Relaxed structures: Nb3As2P

One point defect at a time was put into Nb3As2P: As-on-P antisite; P-on-As antisite (site 2 of 3); Nb vacancy (site 2 of 4). The perfect cell has 36 atoms. Its lattice was held, and the atoms relaxed.

A neutral As-on-P antisite in Nb3As2P (Imm2), 36-atom cell, relaxed in r2SCAN:
36
Lattice="-5.1425 5.1128 -5.8327 5.1425 5.1128 -5.8327 -5.1425 -5.1128 -5.8327" pbc="T T T"
Nb -6.855 3.34 -14.552
Nb -3.428 3.337 -14.552
As -5.132 5.107 -13.636
Nb -8.571 0.028 -11.683
Nb -5.136 3.387 -11.689
Nb -1.721 3.387 -11.689
Nb -1.712 6.841 -11.693
As -6.857 1.707 -10.706
As -3.428 1.692 -10.697
As 0 1.707 -10.706
As -3.428 5.121 -10.69
As -0.002 5.106 -10.698
As 0.004 8.525 -10.698
Nb -5.144 -1.773 -8.719
Nb -5.171 1.74 -8.736
Nb -1.686 1.74 -8.736
Nb 1.714 1.776 -8.721
Nb -1.688 5.145 -8.704
Nb 1.714 5.113 -8.691
As -6.868 -0.006 -7.803
As -3.428 0.001 -7.808
As -3.428 3.421 -7.781
P -0.004 3.422 -7.779
P -3.428 6.806 -7.772
P 0.008 6.809 -7.768
P 3.42 6.809 -7.768
Nb -3.428 -1.724 -5.863
Nb -0.002 1.728 -5.86
Nb -0.002 5.11 -5.878
Nb 3.431 5.11 -5.878
Nb -3.428 1.697 -5.83
As -1.712 -0.007 -4.865
As -1.719 3.412 -4.865
As 1.714 3.412 -4.869
Nb -0.027 0.033 -2.871
P -1.71 -1.691 -1.947

A neutral As-on-P antisite in Nb3As2P (Imm2), 36-atom cell, relaxed in PBEsol:
36
Lattice="-5.1158 5.0815 -5.7497 5.1158 5.0815 -5.7497 -5.1158 -5.0815 -5.7497" pbc="T T T"
Nb -6.819 3.318 -14.341
Nb -3.411 3.314 -14.341
As -5.104 5.075 -13.449
Nb -8.526 0.027 -11.512
Nb -5.108 3.367 -11.519
Nb -1.713 3.367 -11.519
Nb -1.703 6.799 -11.524
As -6.821 1.698 -10.558
As 0 1.698 -10.558
As -3.41 1.681 -10.548
As -3.411 5.091 -10.54
As -0.002 5.074 -10.549
As 0.005 8.473 -10.55
Nb -5.118 -1.763 -8.591
Nb -5.144 1.73 -8.607
Nb -1.677 1.73 -8.607
Nb 1.705 1.767 -8.593
Nb -1.679 5.115 -8.575
Nb 1.705 5.081 -8.563
As -6.833 -0.006 -7.699
As -3.411 0 -7.705
As -3.411 3.401 -7.675
P -0.004 3.402 -7.672
P -3.411 6.763 -7.666
P 0.009 6.766 -7.66
P 3.401 6.766 -7.66
Nb -3.411 -1.713 -5.777
Nb -0.002 1.717 -5.774
Nb -0.003 5.079 -5.789
Nb 3.413 5.079 -5.789
Nb -3.411 1.685 -5.745
As -1.704 -0.007 -4.799
As -1.71 3.391 -4.8
As 1.705 3.391 -4.803
Nb -0.026 0.033 -2.826
P -1.701 -1.679 -1.922

A neutral P-on-As antisite (site 2 of 3) in Nb3As2P (Imm2), 36-atom cell, relaxed in r2SCAN:
{"group": "Imm2", "cell": {"a": 10.226, "b": 10.285, "c": 11.665}, "sites": [["As", "2a", 0, 0, 0.3307], ["As", "4c", 0.1659, 0, 0.0833], ["As", "4d", 0, 0.1667, 0.5833], ["As", "4d", 0, 0.3341, 0.3303], ["As", "8e", 0.1672, 0.3328, 0.0822], ["Nb", "2a", 0, 0, 0.7553], ["Nb", "2b", 0, 0.5, 0.9959], ["Nb", "4c", 0.1687, 0, 0.4976], ["Nb", "4c", 0.174, 0.5, 0.2521], ["Nb", "4d", 0, 0.1666, 0.996], ["Nb", "4d", 0, 0.3361, 0.7525], ["Nb", "8e", 0.1661, 0.3364, 0.4991], ["Nb", "8e", 0.1734, 0.167, 0.2525], ["P", "2b", 0, 0.5, 0.5835], ["P", "4c", 0.1656, 0.5, 0.8333], ["P", "8e", 0.1655, 0.1671, 0.8341]]}

A neutral P-on-As antisite (site 2 of 3) in Nb3As2P (Imm2), 36-atom cell, relaxed in PBEsol:
{"group": "Imm2", "cell": {"a": 10.163, "b": 10.232, "c": 11.499}, "sites": [["As", "2a", 0, 0, 0.3301], ["As", "4c", 0.1658, 0, 0.0831], ["As", "4d", 0, 0.1667, 0.5831], ["As", "4d", 0, 0.3342, 0.3296], ["As", "8e", 0.1673, 0.3327, 0.0818], ["Nb", "2a", 0, 0, 0.7557], ["Nb", "2b", 0, 0.5, 0.9965], ["Nb", "4c", 0.1685, 0, 0.4978], ["Nb", "4c", 0.1743, 0.5, 0.2524], ["Nb", "4d", 0, 0.1667, 0.9965], ["Nb", "4d", 0, 0.336, 0.753], ["Nb", "8e", 0.166, 0.3365, 0.4993], ["Nb", "8e", 0.1735, 0.167, 0.2529], ["P", "2b", 0, 0.5, 0.5834], ["P", "4c", 0.1656, 0.5, 0.833], ["P", "8e", 0.1653, 0.1671, 0.8338]]}

A neutral Nb vacancy (site 2 of 4) in Nb3As2P (Imm2), 36-atom cell, relaxed in r2SCAN:
{"group": "Imm2", "cell": {"a": 10.226, "b": 10.285, "c": 11.665}, "sites": [["As", "2a", 0, 0, 0.3293], ["As", "2b", 0, 0.5, 0.5844], ["As", "4c", 0.1641, 0, 0.0792], ["As", "4d", 0, 0.1652, 0.59], ["As", "4d", 0, 0.3323, 0.3317], ["As", "8e", 0.1679, 0.3355, 0.0831], ["Nb", "2b", 0, 0.5, 0.9952], ["Nb", "4c", 0.1669, 0, 0.4957], ["Nb", "4c", 0.1729, 0.5, 0.2545], ["Nb", "4d", 0, 0.1728, 0.9927], ["Nb", "4d", 0, 0.3338, 0.7553], ["Nb", "8e", 0.1668, 0.3313, 0.4982], ["Nb", "8e", 0.1732, 0.1662, 0.2517], ["P", "4c", 0.1663, 0.5, 0.8335], ["P", "8e", 0.1689, 0.1685, 0.8332]]}

A neutral Nb vacancy (site 2 of 4) in Nb3As2P (Imm2), 36-atom cell, relaxed in PBEsol:
{"group": "Imm2", "cell": {"a": 10.163, "b": 10.232, "c": 11.499}, "sites": [["As", "2a", 0, 0, 0.329], ["As", "2b", 0, 0.5, 0.5835], ["As", "4c", 0.1644, 0, 0.0792], ["As", "4d", 0, 0.1641, 0.5923], ["As", "4d", 0, 0.3319, 0.3312], ["As", "8e", 0.1676, 0.3351, 0.0825], ["Nb", "2b", 0, 0.5, 0.996], ["Nb", "4c", 0.1669, 0, 0.4966], ["Nb", "4c", 0.1724, 0.5, 0.2543], ["Nb", "4d", 0, 0.1718, 0.9929], ["Nb", "4d", 0, 0.3349, 0.7557], ["Nb", "8e", 0.1669, 0.3312, 0.4985], ["Nb", "8e", 0.1737, 0.1664, 0.252], ["P", "4c", 0.1664, 0.5, 0.8337], ["P", "8e", 0.167, 0.1669, 0.8316]]}
